Relaxed structures from a DFT study of interstitial Ti in HfO2 (P42/nmc)

They can include metastable forms and reference structures, such as a clean host or a free molecule. Learned potentials proposed many of the starting structures, and made any amorphous part.

A periodic cell (Hf20O40Ti, charge +4), relaxed in r2SCAN:
61
Lattice="3.5764 7.1528 -5.2019 3.5764 7.1528 5.2019 7.1528 -3.5764 -5.2019" pbc="T T T"
O 9.754 2.641 -7.95
O 8.001 4.455 -7.552
Hf 6.245 4.524 -6.467
Hf 9.823 4.451 -6.519
O 6.172 6.431 -5.654
O 6.244 2.658 -5.426
O 9.803 2.686 -5.413
O 9.818 6.25 -5.384
O 13.478 9.826 -5.38
O 8.068 0.885 -4.973
O 4.479 4.407 -4.987
O 7.963 4.483 -4.968
O 11.598 8.112 -4.982
O 7.986 8.012 -4.781
Ti 6.209 7.991 -4.153
Hf 8.037 2.69 -3.992
Hf 11.664 6.324 -3.988
Hf 7.79 -0.77 -3.858
Hf 4.603 2.616 -3.912
Hf 4.235 6.034 -3.854
Hf 8.211 9.988 -3.879
Hf 8.304 6.122 -3.815
Hf 11.597 9.812 -3.812
O 6.225 6.411 -3.154
O 6.254 9.571 -3.136
O 2.71 2.644 -3.015
O 6.138 -0.941 -2.783
O 9.711 2.628 -2.794
O 6.357 2.678 -2.8
O 9.965 6.222 -2.773
O 9.849 9.79 -2.771
O 4.568 0.944 -2.383
O 4.48 4.481 -2.373
O 11.629 8.001 -2.356
O 8.002 11.551 -2.382
O 8.049 0.69 -2.348
O 8.032 4.603 -2.346
O 8.028 7.912 -2.271
O 4.468 8.018 -2.258
Hf 2.679 0.879 -1.768
Hf 6.298 0.857 -1.293
Hf 2.651 4.398 -1.261
Hf 6.252 4.362 -1.287
Hf 9.796 4.458 -1.275
Hf 9.824 8.031 -1.315
Hf 6.247 11.687 -1.277
Hf 6.242 8.016 -1.151
O 2.62 2.474 -0.441
O 6.282 6.16 -0.375
O 6.172 9.874 -0.391
O 6.136 2.641 -0.194
O 9.821 6.233 -0.186
O 8.029 4.364 0.225
O 4.377 4.472 0.218
O 4.507 8.034 0.303
O 7.974 8.015 0.289
O 0.846 0.872 0.456
Hf 7.995 6.154 1.224
Hf 4.318 6.272 1.297
O 6.214 6.236 2.195
O 4.364 7.91 2.84

A periodic cell (Hf20O40Ti, charge +2), relaxed in r2SCAN:
61
Lattice="3.5764 7.1528 -5.2019 3.5764 7.1528 5.2019 7.1528 -3.5764 -5.2019" pbc="T T T"
O 9.812 2.759 -8.037
O 8.017 4.496 -7.531
Hf 9.894 4.449 -6.583
Hf 6.28 4.53 -6.431
O 6.235 2.652 -5.487
O 9.866 2.71 -5.488
O 6.271 6.48 -5.511
O 13.433 9.753 -5.48
O 9.871 6.183 -5.422
O 8.126 0.916 -4.977
O 7.979 4.444 -4.983
O 4.584 4.463 -5.012
O 11.504 8.082 -4.911
O 8.211 8.036 -4.776
Hf 7.933 -0.774 -3.887
Hf 4.541 2.72 -3.922
Hf 8.049 2.681 -3.939
Hf 4.352 6.146 -3.924
Hf 8.166 6.134 -3.89
Hf 11.588 6.329 -3.891
Ti 6.263 8.046 -3.906
Hf 11.624 9.836 -3.875
Hf 8.167 9.947 -3.926
O 6.256 6.095 -3.039
O 6.266 9.993 -3.034
O 2.684 2.618 -2.932
O 9.804 2.558 -2.902
O 6.294 2.804 -2.902
O 6.252 -1.01 -2.802
O 9.845 6.371 -2.801
O 9.859 9.757 -2.835
O 4.398 4.44 -2.391
O 8.125 11.653 -2.393
O 4.586 0.919 -2.345
O 7.964 0.876 -2.334
O 8.136 4.485 -2.338
O 4.696 8.033 -2.303
O 11.655 8.02 -2.325
O 7.825 8.053 -2.302
Hf 2.684 0.893 -1.678
Hf 6.255 4.464 -1.44
Hf 9.776 8.066 -1.382
Hf 6.27 11.632 -1.439
Hf 6.267 0.885 -1.17
Hf 2.664 4.408 -1.23
Hf 9.831 4.482 -1.172
Hf 6.26 8.049 -0.931
O 2.682 2.458 -0.307
O 6.241 2.767 -0.277
O 6.287 6.147 -0.268
O 6.233 9.949 -0.264
O 9.806 6.334 -0.218
O 4.36 4.477 0.19
O 8.167 4.436 0.287
O 4.537 8.047 0.324
O 7.984 8.048 0.323
O 0.74 0.902 0.424
Hf 4.404 6.221 1.278
Hf 8.086 6.19 1.309
O 6.26 6.323 2.268
O 4.361 8.02 2.858

A periodic cell (Hf20O40Ti, charge +2, atomic moments summing to 1.8 μB), relaxed in r2SCAN:
61
Lattice="3.5764 7.1528 -5.2019 3.5764 7.1528 5.2019 7.1528 -3.5764 -5.2019" pbc="T T T"
O 9.801 2.743 -8.054
O 8.011 4.491 -7.536
Hf 9.865 4.453 -6.583
Hf 6.278 4.499 -6.431
O 6.242 2.644 -5.481
O 9.859 2.718 -5.482
O 6.252 6.365 -5.486
O 13.453 9.763 -5.474
O 9.826 6.197 -5.429
O 8.112 0.927 -4.961
O 4.529 4.42 -4.998
O 7.99 4.434 -4.964
O 11.52 8.073 -4.93
O 8.139 8.04 -4.844
Hf 7.894 -0.758 -3.883
Hf 4.523 2.663 -3.907
Hf 8.048 2.681 -3.921
Hf 4.335 6.103 -3.929
Hf 8.204 6.12 -3.885
Hf 11.645 6.309 -3.906
Ti 6.263 8.046 -3.906
Hf 11.624 9.834 -3.894
Hf 8.185 9.989 -3.93
O 6.256 6.168 -2.969
O 6.266 9.921 -2.965
O 2.692 2.62 -2.902
O 9.811 2.576 -2.884
O 6.287 2.787 -2.883
O 9.871 9.773 -2.851
O 6.21 -0.951 -2.815
O 9.887 6.314 -2.816
O 4.412 4.482 -2.384
O 8.111 11.611 -2.385
O 4.543 0.935 -2.344
O 7.976 0.855 -2.339
O 8.123 4.508 -2.341
O 7.942 8.034 -2.328
O 11.662 8.025 -2.332
O 4.579 8.056 -2.33
Hf 2.684 0.894 -1.534
Hf 6.25 4.484 -1.414
Hf 9.807 8.062 -1.381
Hf 6.273 11.61 -1.413
Hf 6.247 0.882 -1.197
Hf 2.668 4.439 -1.23
Hf 9.851 4.483 -1.197
Hf 6.26 8.049 -1.076
O 2.7 2.574 -0.281
O 6.222 2.755 -0.272
O 6.303 6.189 -0.27
O 6.22 9.906 -0.267
O 9.85 6.318 -0.226
O 4.418 4.52 0.205
O 8.152 4.444 0.271
O 7.987 8.039 0.291
O 4.534 8.055 0.291
O 0.81 0.898 0.356
Hf 8.03 6.209 1.295
Hf 4.422 6.278 1.293
O 6.252 6.32 2.298
O 4.402 8.005 2.859

A periodic cell (Hf20O40Ti), relaxed in r2SCAN:
61
Lattice="3.5764 7.1528 -5.2019 3.5764 7.1528 5.2019 7.1528 -3.5764 -5.2019" pbc="T T T"
O 9.795 2.749 -8.07
O 8.013 4.495 -7.519
Hf 9.866 4.452 -6.593
Hf 6.279 4.498 -6.42
O 6.237 2.645 -5.497
O 9.863 2.716 -5.499
O 13.41 9.767 -5.492
O 9.842 6.186 -5.447
O 6.258 6.325 -5.425
O 4.516 4.429 -4.988
O 8.115 0.934 -4.946
O 7.984 4.427 -4.947
O 8.162 8.038 -4.936
O 11.515 8.047 -4.905
Hf 7.957 -0.802 -3.889
Hf 4.484 2.669 -3.912
Hf 8.048 2.681 -3.899
Hf 4.379 6.166 -3.924
Hf 8.141 6.163 -3.89
Hf 11.639 6.27 -3.901
Ti 6.262 8.047 -3.906
Hf 11.626 9.834 -3.918
Hf 8.143 9.926 -3.924
O 2.68 2.626 -2.867
O 9.836 2.572 -2.909
O 6.262 2.79 -2.908
O 6.253 6.146 -2.877
O 9.88 9.767 -2.866
O 6.268 9.945 -2.873
O 6.219 -0.937 -2.825
O 9.878 6.302 -2.826
O 4.529 0.931 -2.363
O 4.401 4.465 -2.367
O 7.983 8.041 -2.388
O 4.54 8.052 -2.391
O 8.123 11.627 -2.368
O 7.982 0.898 -2.323
O 8.118 4.466 -2.324
O 11.662 8.021 -2.316
Hf 2.683 0.894 -1.437
Hf 6.24 4.495 -1.405
Hf 9.809 8.063 -1.39
Hf 6.283 11.599 -1.405
Hf 6.235 0.873 -1.206
Hf 2.668 4.44 -1.22
Hf 9.862 4.491 -1.205
Hf 6.261 8.048 -1.175
O 6.266 2.751 -0.288
O 2.69 2.615 -0.22
O 6.298 6.202 -0.248
O 9.834 6.329 -0.244
O 6.224 9.893 -0.246
O 4.431 4.51 0.214
O 0.787 0.9 0.263
O 8.156 4.47 0.296
O 4.526 8.043 0.256
O 7.994 8.05 0.258
Hf 8.035 6.247 1.302
Hf 4.46 6.272 1.287
O 6.263 6.312 2.333
O 4.415 8.01 2.837

A periodic cell (Hf20O40Ti, charge +1, atomic moments summing to 0.9 μB), relaxed in r2SCAN:
61
Lattice="3.5764 7.1528 -5.2019 3.5764 7.1528 5.2019 7.1528 -3.5764 -5.2019" pbc="T T T"
O 9.802 2.758 -8.06
O 8.012 4.5 -7.527
Hf 9.873 4.45 -6.59
Hf 6.28 4.505 -6.424
O 6.233 2.644 -5.49
O 9.868 2.718 -5.491
O 6.257 6.376 -5.475
O 13.415 9.762 -5.486
O 9.857 6.179 -5.432
O 8.125 0.927 -4.955
O 4.536 4.441 -5
O 7.976 4.434 -4.957
O 8.186 8.034 -4.867
O 11.512 8.059 -4.91
Hf 7.947 -0.788 -3.885
Hf 4.507 2.69 -3.914
Hf 8.049 2.681 -3.909
Hf 8.151 6.15 -3.886
Hf 4.365 6.155 -3.929
Hf 11.616 6.293 -3.899
Ti 6.262 8.047 -3.906
Hf 11.625 9.834 -3.905
Hf 8.156 9.935 -3.928
O 2.68 2.606 -2.903
O 9.825 2.568 -2.903
O 6.273 2.795 -2.903
O 6.25 6.123 -2.946
O 9.871 9.76 -2.857
O 6.271 9.97 -2.944
O 6.232 -0.957 -2.813
O 9.865 6.322 -2.813
O 4.394 4.451 -2.382
O 8.129 11.642 -2.383
O 4.55 0.93 -2.345
O 7.977 0.892 -2.327
O 8.123 4.471 -2.328
O 7.931 8.042 -2.338
O 11.663 8.018 -2.324
O 4.591 8.052 -2.339
Hf 2.684 0.893 -1.545
Hf 6.24 4.477 -1.422
Hf 9.801 8.064 -1.388
Hf 6.283 11.616 -1.422
Hf 6.254 0.872 -1.189
Hf 2.666 4.432 -1.223
Hf 9.845 4.492 -1.188
Hf 6.261 8.047 -1.066
O 2.691 2.562 -0.272
O 6.259 2.754 -0.283
O 6.297 6.181 -0.267
O 6.225 9.913 -0.265
O 9.819 6.337 -0.229
O 4.41 4.497 0.202
O 0.762 0.903 0.334
O 8.161 4.458 0.291
O 4.548 8.042 0.291
O 7.973 8.051 0.292
Hf 4.437 6.249 1.286
Hf 8.058 6.224 1.303
O 6.264 6.334 2.298
O 4.395 8.011 2.856

A periodic cell (Hf20O40Ti, charge +3, atomic moments summing to 0.9 μB), relaxed in r2SCAN:
61
Lattice="3.5764 7.1528 -5.2019 3.5764 7.1528 5.2019 7.1528 -3.5764 -5.2019" pbc="T T T"
O 9.817 2.669 -7.974
O 7.98 4.387 -7.508
Hf 9.786 4.446 -6.497
Hf 6.225 4.465 -6.468
O 6.077 6.356 -5.681
O 6.279 2.635 -5.402
O 9.774 2.671 -5.402
O 13.484 9.808 -5.391
O 9.847 6.207 -5.348
O 4.446 4.355 -4.992
O 8.101 0.816 -4.92
O 7.951 4.491 -4.915
O 11.583 8.104 -4.94
O 8.109 7.959 -4.817
Ti 6.239 8.021 -4.408
Hf 8.026 2.651 -3.993
Hf 11.667 6.264 -4.039
Hf 4.61 2.612 -3.875
Hf 4.299 6.031 -3.905
Hf 8.181 10 -3.9
Hf 11.608 9.808 -3.77
Hf 7.748 -0.83 -3.735
Hf 8.302 6.138 -3.736
O 6.206 6.493 -3.146
O 6.269 9.552 -3.149
O 2.693 2.649 -3.037
O 9.691 2.61 -2.786
O 6.363 2.696 -2.783
O 9.82 9.795 -2.771
O 6.043 -0.931 -2.737
O 10.007 6.244 -2.739
O 4.551 0.971 -2.389
O 4.502 4.488 -2.386
O 7.979 11.547 -2.385
O 7.999 0.684 -2.296
O 8.054 4.628 -2.291
O 8.09 7.891 -2.266
O 11.654 8.074 -2.311
O 4.389 8.162 -2.267
Hf 2.661 0.867 -1.783
Hf 2.68 4.418 -1.269
Hf 6.265 4.369 -1.275
Hf 6.241 8.019 -1.3
Hf 9.85 8.015 -1.299
Hf 6.213 11.669 -1.277
Hf 6.236 0.844 -1.217
Hf 9.816 4.468 -1.216
O 2.823 2.527 -0.483
O 6.378 6.19 -0.438
O 6.09 9.849 -0.442
O 6.144 2.655 -0.188
O 9.781 6.256 -0.147
O 4.451 4.524 0.212
O 8.044 4.36 0.265
O 4.514 7.975 0.272
O 7.953 8.063 0.272
O 0.792 0.926 0.385
Hf 7.963 6.202 1.163
Hf 4.29 6.271 1.325
O 6.207 6.231 2.169
O 4.348 7.913 2.814

A periodic cell (Hf20O40Ti, charge +4), relaxed in r2SCAN:
61
Lattice="3.5764 7.1528 -5.2019 3.5764 7.1528 5.2019 7.1528 -3.5764 -5.2019" pbc="T T T"
O 10.004 2.664 -7.967
O 8.152 4.433 -7.481
Hf 9.901 4.448 -6.514
Hf 6.266 4.472 -6.527
O 6.332 2.613 -5.726
O 6.2 6.332 -5.724
O 9.826 2.695 -5.374
O 9.88 6.223 -5.413
O 13.436 9.825 -5.374
O 8.072 0.812 -5
O 8.202 8.093 -4.982
O 11.518 8.111 -4.964
O 4.609 4.451 -4.912
O 7.933 4.492 -4.929
Hf 8.038 2.616 -4.072
Hf 4.489 6.336 -4.071
Hf 4.271 2.677 -3.955
Hf 8.253 6.259 -3.962
Hf 11.626 6.264 -4.017
Hf 8.054 -0.889 -3.83
Hf 4.689 -0.772 -3.807
Hf 7.839 9.703 -3.807
Hf 11.887 9.761 -3.779
O 9.827 10.209 -3.272
O 6.217 2.637 -3.154
O 6.31 6.295 -3.159
O 2.537 2.635 -2.788
O 9.675 2.691 -2.765
O 9.982 6.306 -2.791
O 6.339 -0.839 -2.716
O 6.19 9.789 -2.713
O 4.426 0.845 -2.376
O 8.024 0.915 -2.38
O 4.318 4.303 -2.42
O 8.209 4.618 -2.443
O 4.504 8.023 -2.376
O 8.099 8.099 -2.377
O 11.622 8.247 -2.342
O 7.956 11.679 -2.263
Hf 6.263 4.471 -2.162
Hf 6.266 0.948 -1.297
Hf 2.66 1.009 -1.287
Hf 2.659 4.48 -1.266
Hf 9.859 4.463 -1.265
Hf 9.86 7.938 -1.287
Hf 6.262 8 -1.29
Hf 6.193 11.649 -1.311
O 6.295 3.001 -0.653
O 6.234 5.943 -0.658
O 6.229 9.874 -0.206
O 2.745 2.683 -0.138
O 9.781 6.261 -0.144
O 0.88 0.982 0.203
O 4.594 7.988 0.243
O 7.906 7.999 0.221
O 4.359 4.467 0.423
O 8.169 4.476 0.411
Ti 6.262 4.471 0.594
Hf 4.217 6.337 1.429
O 6.274 5.89 1.927
O 4.474 7.845 2.867

A periodic cell (Hf20O40Ti, charge +3, atomic moments summing to 0.9 μB), relaxed in r2SCAN:
61
Lattice="3.5764 7.1528 -5.2019 3.5764 7.1528 5.2019 7.1528 -3.5764 -5.2019" pbc="T T T"
O 9.808 2.74 -8.026
O 8.019 4.487 -7.545
Hf 9.891 4.452 -6.574
Hf 6.276 4.528 -6.442
O 6.245 2.654 -5.472
O 9.855 2.709 -5.471
O 6.268 6.451 -5.529
O 13.475 9.763 -5.467
O 9.835 6.214 -5.423
O 8.108 0.92 -4.989
O 4.567 4.435 -5.009
O 7.994 4.441 -4.992
O 11.523 8.101 -4.94
O 8.122 8.047 -4.741
Hf 8.05 2.681 -3.959
Hf 7.874 -0.743 -3.891
Hf 4.564 2.683 -3.914
Hf 4.319 6.086 -3.918
Hf 8.225 6.104 -3.894
Hf 11.625 6.349 -3.899
Ti 6.263 8.044 -3.906
Hf 11.624 9.835 -3.854
Hf 8.201 10.009 -3.921
O 6.265 6.185 -3.072
O 6.257 9.903 -3.071
O 2.701 2.641 -2.936
O 9.784 2.578 -2.873
O 6.315 2.784 -2.875
O 6.224 -0.991 -2.803
O 9.873 6.353 -2.803
O 9.864 9.774 -2.825
O 4.429 4.475 -2.389
O 8.093 11.618 -2.39
O 7.976 0.833 -2.344
O 4.572 0.928 -2.344
O 8.123 4.529 -2.347
O 4.664 8.038 -2.285
O 7.854 8.049 -2.284
O 11.654 8.029 -2.341
Hf 2.684 0.894 -1.653
Hf 6.257 4.463 -1.415
Hf 9.778 8.063 -1.374
Hf 6.266 11.632 -1.414
Hf 6.268 0.888 -1.197
Hf 2.668 4.412 -1.239
Hf 9.829 4.476 -1.197
Hf 6.259 8.048 -0.959
O 2.688 2.488 -0.327
O 6.2 2.754 -0.267
O 6.296 6.16 -0.269
O 6.226 9.934 -0.268
O 9.841 6.302 -0.22
O 4.378 4.507 0.192
O 8.149 4.417 0.261
O 8.008 8.031 0.324
O 4.513 8.063 0.326
O 0.828 0.892 0.458
Hf 8.049 6.168 1.302
Hf 4.382 6.257 1.288
O 6.244 6.299 2.266
O 4.373 8.013 2.86

A periodic cell (Hf48O96Ti, charge +4), relaxed in r2SCAN:
145
Lattice="0 -7.1528 10.4038 7.1528 -10.7293 0 7.1528 10.7293 0" pbc="T T T"
O 4.448 -6.251 0.247
O 8.065 -6.263 0.249
O 4.484 -2.692 0.246
O 8.033 -2.697 0.249
O 11.705 -2.704 0.293
O 0.876 0.91 0.295
O 4.554 0.901 0.27
O 7.97 0.917 0.27
O 11.637 0.908 0.301
O 7.954 8.04 0.293
O 4.358 4.467 0.474
O 8.155 4.466 0.47
Ti 6.258 4.467 0.712
Hf 7.976 -8.027 1.286
Hf 4.538 -4.469 1.264
Hf 7.968 -4.476 1.259
Hf 0.888 -0.853 1.305
Hf 4.474 -0.934 1.279
Hf 8.038 -0.928 1.271
Hf 11.636 -0.864 1.304
Hf 11.7 2.711 1.27
Hf 11.369 -4.344 1.407
Hf 4.223 2.537 1.375
Hf 8.305 2.546 1.397
Hf 8.289 6.397 1.39
O 6.25 3.02 2.008
O 6.267 5.9 2.01
O 6.254 -4.411 2.3
O 13.419 -1.063 2.334
O 2.68 -0.925 2.326
O 9.837 -0.928 2.327
O 6.253 -0.695 2.258
O 6.257 -8.131 2.353
O 9.681 -8.102 2.4
O 2.838 -4.418 2.399
O 9.661 -4.394 2.401
O 10.008 2.602 2.407
O 4.521 -6.271 2.842
O 7.997 -6.275 2.842
O 4.515 -2.573 2.84
O 7.986 -2.55 2.846
O 8.015 -9.966 2.9
O 0.888 -2.87 2.915
O 11.629 -2.864 2.92
O 11.669 0.734 2.909
O 4.457 1.059 2.886
O 8.06 1.053 2.893
O 11.525 -6.224 2.994
O 8.146 4.425 2.989
Hf 6.264 -9.8 3.923
Hf 2.755 -6.28 3.938
Hf 6.26 -6.279 3.925
Hf 9.759 -6.269 3.94
Hf 2.747 -2.681 3.902
Hf 6.252 -2.729 3.907
Hf 9.755 -2.663 3.897
Hf 6.256 0.798 3.916
Hf 2.647 0.916 3.944
Hf 9.889 0.908 3.94
Hf 6.258 4.463 3.937
Hf 13.41 -2.567 3.97
O 6.317 -4.504 4.837
O 13.438 -4.433 4.822
O 6.211 -0.934 4.848
O 6.249 2.646 4.826
O 2.706 -0.899 4.935
O 9.834 -0.894 4.948
O 6.263 -11.552 4.981
O 6.263 -8.055 4.965
O 9.885 -8.03 4.959
O 2.646 -4.485 4.965
O 9.852 -4.469 4.964
O 9.803 2.691 4.968
O 4.43 -2.729 5.43
O 8.082 -2.688 5.432
O 4.427 -9.807 5.486
O 8.107 -9.809 5.485
O 4.458 -6.274 5.457
O 8.083 -6.29 5.466
O 11.733 -6.248 5.542
O 0.863 -2.635 5.484
O 11.681 -2.645 5.49
O 4.46 0.891 5.465
O 8.03 0.88 5.458
O 7.944 4.467 5.542
Hf 8.171 -4.509 6.444
Hf 4.354 -0.873 6.43
Hf 8.02 -11.595 6.516
Hf 4.465 -8.048 6.536
Hf 8.049 -8.049 6.542
Hf 11.631 -8.042 6.487
Hf 4.314 -4.52 6.472
Hf 11.649 -4.451 6.474
Hf 0.85 -4.448 6.451
Hf 8.169 -0.866 6.451
Hf 11.646 -0.872 6.507
Hf 8.025 2.681 6.496
O 6.247 -4.436 7.295
O 6.257 -0.974 7.292
O 9.772 -11.555 7.547
O 2.663 -8.057 7.548
O 9.85 -8.051 7.549
O 6.258 -7.921 7.547
O 13.412 -4.426 7.522
O 6.248 2.533 7.517
O 6.256 -11.608 7.556
O 2.577 -4.553 7.557
O 9.917 -4.538 7.553
O 9.896 -0.822 7.557
O 4.295 -2.708 7.97
O 8.208 -2.708 7.975
O 8.049 -13.386 8.077
O 4.498 -9.757 8.071
O 8.018 -9.768 8.07
O 0.842 -6.359 8.111
O 11.66 -6.325 8.109
O 4.448 -6.191 8.081
O 8.052 -6.181 8.082
O 11.614 -2.655 8.079
O 4.476 0.785 8.095
O 8.041 0.793 8.094
Hf 6.252 -2.699 8.366
Hf 6.256 -13.411 9.052
Hf 2.691 -9.817 9.063
Hf 6.258 -9.834 9.11
Hf 9.831 -9.826 9.068
Hf 2.636 -6.276 9.068
Hf 6.251 -6.261 9.097
Hf 9.857 -6.27 9.076
Hf 13.403 -6.267 9.128
Hf 2.612 -2.681 9.137
Hf 9.894 -2.684 9.137
Hf 6.256 0.891 9.104
O 6.245 -4.184 9.857
O 6.261 -1.198 9.853
O 6.252 -15.176 10.139
O 6.261 -11.642 10.126
O 6.27 -8.05 10.101
O 2.67 -8.046 10.137
O 9.839 -8.049 10.133
O 13.398 -8.046 10.122
O 9.867 -11.614 10.175
O 2.708 -4.49 10.174
O 9.816 -4.481 10.182
O 9.794 -0.874 10.172

A periodic cell (Hf48O96Ti, charge +2, atomic moments summing to 1.8 μB), relaxed in r2SCAN:
145
Lattice="0 -7.1528 10.4038 7.1528 -10.7293 0 7.1528 10.7293 0" pbc="T T T"
O 4.446 -2.737 0.246
O 4.449 4.532 0.249
O 8.073 7.989 0.244
O 4.471 -6.284 0.274
O 8.073 -6.204 0.252
O 8.047 -2.657 0.292
O 11.626 -2.655 0.292
O 8.007 0.894 0.278
O 11.665 0.893 0.278
O 8.047 4.444 0.274
O 0.835 0.898 0.373
O 4.534 0.893 0.373
Hf 7.901 -7.895 1.308
Hf 4.473 -4.522 1.295
Hf 8.048 -4.419 1.302
Hf 11.625 -4.417 1.302
Hf 0.752 -1.049 1.297
Hf 4.619 -1.047 1.304
Hf 8.086 -0.88 1.305
Hf 11.588 -0.879 1.309
Ti 2.684 0.894 1.304
Hf 8.081 2.668 1.302
Hf 11.587 2.669 1.3
Hf 4.614 2.839 1.298
Hf 8.045 6.207 1.294
O 9.838 -7.986 2.233
O 2.682 -0.958 2.229
O 6.259 -4.475 2.313
O 9.837 -4.523 2.32
O 2.682 -4.414 2.3
O 9.836 -0.9 2.341
O 9.835 2.683 2.324
O 6.26 6.255 2.313
O 6.198 -8.051 2.357
O 6.32 -0.888 2.358
O 13.357 -0.883 2.355
O 6.315 2.674 2.354
O 8.13 -9.829 2.905
O 8.018 -6.3 2.881
O 4.454 -6.227 2.875
O 8.062 -2.716 2.889
O 11.611 -2.713 2.889
O 0.862 -2.644 2.868
O 4.504 -2.645 2.869
O 4.389 0.888 2.905
O 8.056 0.894 2.886
O 11.615 0.892 2.886
O 4.502 4.43 2.879
O 8.062 4.499 2.874
Hf 6.272 -9.838 3.887
Hf 2.681 -6.261 3.914
Hf 6.23 -6.257 3.929
Hf 9.837 -6.235 3.875
Hf 2.683 -2.7 3.864
Hf 6.279 -2.678 3.932
Hf 9.836 -2.682 3.918
Hf 13.395 -2.678 3.932
Hf 6.246 0.891 3.887
Hf 9.835 0.892 3.917
Hf 6.286 4.471 3.93
Hf 2.683 0.901 4.124
O 6.29 -11.607 4.925
O 6.275 -8.061 4.934
O 9.837 -7.986 4.948
O 2.681 -4.466 4.89
O 6.248 -4.469 4.926
O 9.837 -4.469 4.919
O 13.425 -4.469 4.926
O 2.683 -0.945 4.945
O 6.229 -0.878 4.926
O 9.836 -0.899 4.935
O 6.243 2.667 4.932
O 9.836 2.679 4.907
O 4.484 -9.842 5.47
O 8.101 -9.83 5.528
O 4.484 -6.266 5.472
O 8.026 -6.243 5.489
O 11.646 -6.242 5.488
O 0.878 -2.688 5.472
O 4.486 -2.688 5.472
O 8.031 -2.675 5.482
O 11.642 -2.675 5.483
O 4.418 0.899 5.528
O 8.036 0.886 5.469
O 8.035 4.463 5.472
Hf 8.05 -11.646 6.518
Hf 4.496 -8.066 6.487
Hf 8.042 -8.016 6.523
Hf 11.63 -8.017 6.522
Hf 0.866 -4.464 6.484
Hf 4.5 -4.463 6.484
Hf 8.047 -4.464 6.504
Hf 11.624 -4.463 6.505
Hf 4.47 -0.917 6.518
Hf 8.06 -0.888 6.504
Hf 11.612 -0.887 6.504
Hf 8.024 2.663 6.487
O 6.252 -11.628 7.526
O 9.836 -11.642 7.535
O 6.265 -8.061 7.536
O 2.683 -7.996 7.48
O 9.836 -8.032 7.539
O 2.683 -4.517 7.472
O 9.836 -4.49 7.52
O 6.273 -4.449 7.528
O 13.399 -4.449 7.529
O 6.267 -0.898 7.526
O 9.837 -0.87 7.524
O 6.254 2.668 7.535
O 8.058 -13.428 8.073
O 4.459 -9.81 8.071
O 8.052 -9.848 8.104
O 0.843 -6.253 8.06
O 4.523 -6.254 8.06
O 8.036 -6.266 8.094
O 11.635 -6.267 8.094
O 4.46 -2.699 8.072
O 8.062 -2.674 8.079
O 11.611 -2.675 8.079
O 4.466 0.882 8.104
O 8.06 0.919 8.069
Hf 2.683 -6.255 8.884
Hf 6.255 -13.394 9.069
Hf 6.258 -9.853 9.074
Hf 2.683 -9.83 9.121
Hf 9.835 -9.829 9.105
Hf 6.264 -6.261 9.134
Hf 9.836 -6.263 9.08
Hf 13.407 -6.259 9.134
Hf 2.683 -2.682 9.124
Hf 6.264 -2.664 9.068
Hf 9.836 -2.691 9.101
Hf 6.262 0.877 9.073
O 6.298 -15.171 10.136
O 6.259 -11.625 10.115
O 9.836 -11.603 10.118
O 6.22 -8.075 10.14
O 13.455 -8.073 10.137
O 2.679 -7.961 10.101
O 9.834 -8.025 10.144
O 2.691 -4.551 10.099
O 9.838 -4.492 10.13
O 6.218 -4.443 10.134
O 6.262 -0.895 10.114
O 9.836 -0.916 10.104
